Relaxed structures: Hf2Ta2Se7Te

In Hf2Ta2Se7Te, every Hf atom was replaced by Ti, Zr or Sn. Each began in the structure of Hf2Ta2Se7Te, and the atoms and the lattice relaxed within its symmetry.

Hf2Ta2Se7Te (Pm), relaxed in rev-vdW-DF2 (VASP):
{"group": "Pm", "cell": {"a": 6.277, "b": 3.613, "c": 12.637, "beta": 90.08}, "sites": [["Hf", "1a", 0.9953, 0, 0.9919], ["Hf", "1b", 0.503, 0.5, 0.9905], ["Se", "1a", 0.3344, 0, 0.6302], ["Se", "1a", 0.6655, 0, 0.8623], ["Se", "1a", 0.669, 0, 0.3768], ["Se", "1b", 0.1657, 0.5, 0.378], ["Se", "1b", 0.1675, 0.5, 0.8644], ["Se", "1b", 0.8329, 0.5, 0.6309], ["Se", "1b", 0.8332, 0.5, 0.1223], ["Ta", "1a", 0.0007, 0, 0.5051], ["Ta", "1b", 0.5004, 0.5, 0.5029], ["Te", "1a", 0.3323, 0, 0.1447]]}

Ti2Ta2Se7Te (Pm), relaxed in rev-vdW-DF2 (VASP):
{"group": "Pm", "cell": {"a": 6.099, "b": 3.512, "c": 12.544, "beta": 90.1}, "sites": [["Se", "1a", 0.3341, 0, 0.6357], ["Se", "1a", 0.6652, 0, 0.8669], ["Se", "1a", 0.6682, 0, 0.3732], ["Se", "1b", 0.1653, 0.5, 0.3745], ["Se", "1b", 0.1682, 0.5, 0.8706], ["Se", "1b", 0.833, 0.5, 0.6364], ["Se", "1b", 0.8343, 0.5, 0.1166], ["Ta", "1a", 0.0004, 0, 0.506], ["Ta", "1b", 0.5001, 0.5, 0.5039], ["Te", "1a", 0.3322, 0, 0.1371], ["Ti", "1a", 0.9926, 0, 0.9902], ["Ti", "1b", 0.5063, 0.5, 0.9888]]}

Zr2Ta2Se7Te (Pm), relaxed in rev-vdW-DF2 (VASP):
{"group": "Pm", "cell": {"a": 6.291, "b": 3.619, "c": 12.626, "beta": 90.12}, "sites": [["Se", "1a", 0.3343, 0, 0.6303], ["Se", "1a", 0.6658, 0, 0.8597], ["Se", "1a", 0.6686, 0, 0.3771], ["Se", "1b", 0.1655, 0.5, 0.3783], ["Se", "1b", 0.1676, 0.5, 0.8619], ["Se", "1b", 0.8329, 0.5, 0.631], ["Se", "1b", 0.8338, 0.5, 0.1247], ["Ta", "1a", 0.0006, 0, 0.5053], ["Ta", "1b", 0.5003, 0.5, 0.5031], ["Te", "1a", 0.3326, 0, 0.1469], ["Zr", "1a", 0.9951, 0, 0.9916], ["Zr", "1b", 0.503, 0.5, 0.9901]]}

Sn2Ta2Se7Te (Pm), relaxed in rev-vdW-DF2 (VASP):
{"group": "Pm", "cell": {"a": 6.438, "b": 3.671, "c": 12.658, "beta": 90.49}, "sites": [["Se", "1a", 0.3338, 0, 0.6286], ["Se", "1a", 0.6663, 0, 0.3806], ["Se", "1a", 0.6723, 0, 0.8583], ["Se", "1b", 0.1614, 0.5, 0.8616], ["Se", "1b", 0.1645, 0.5, 0.3816], ["Se", "1b", 0.8278, 0.5, 0.1235], ["Se", "1b", 0.8335, 0.5, 0.6288], ["Sn", "1a", 0.9994, 0, 0.9953], ["Sn", "1b", 0.504, 0.5, 0.9862], ["Ta", "1a", 0.999, 0, 0.5054], ["Ta", "1b", 0.5001, 0.5, 0.5047], ["Te", "1a", 0.3377, 0, 0.1453]]}

Ti2Ta2Se7Te (Pm), held on the lattice of Hf2Ta2Se7Te, relaxed in r2SCAN+D3(BJ) (VASP):
{"group": "Pm", "cell": {"a": 6.309, "b": 3.64, "c": 12.67, "beta": 90.03}, "sites": [["Se", "1a", 0.3337, 0, 0.3709], ["Se", "1a", 0.6646, 0, 0.127], ["Se", "1a", 0.6684, 0, 0.619], ["Se", "1b", 0.1665, 0.5, 0.6182], ["Se", "1b", 0.1684, 0.5, 0.1232], ["Se", "1b", 0.8328, 0.5, 0.3704], ["Se", "1b", 0.8335, 0.5, 0.8908], ["Ta", "1a", 0.0006, 0, 0.4939], ["Ta", "1b", 0.5002, 0.5, 0.4953], ["Te", "1a", 0.3315, 0, 0.8693], ["Ti", "1a", 0.9927, 0, 0.0104], ["Ti", "1b", 0.507, 0.5, 0.0116]]}

Ti2Ta2Se7Te (Pm), held on the lattice of Hf2Ta2Se7Te, relaxed in rev-vdW-DF2 (VASP):
{"group": "Pm", "cell": {"a": 6.277, "b": 3.613, "c": 12.637, "beta": 90.08}, "sites": [["Se", "1a", 0.3337, 0, 0.632], ["Se", "1a", 0.6648, 0, 0.8704], ["Se", "1a", 0.668, 0, 0.3779], ["Se", "1b", 0.1659, 0.5, 0.3788], ["Se", "1b", 0.1686, 0.5, 0.8746], ["Se", "1b", 0.8328, 0.5, 0.6325], ["Se", "1b", 0.8344, 0.5, 0.1123], ["Ta", "1a", 0.0005, 0, 0.5061], ["Ta", "1b", 0.4998, 0.5, 0.5044], ["Te", "1a", 0.3324, 0, 0.1332], ["Ti", "1a", 0.992, 0, 0.9896], ["Ti", "1b", 0.5071, 0.5, 0.9882]]}
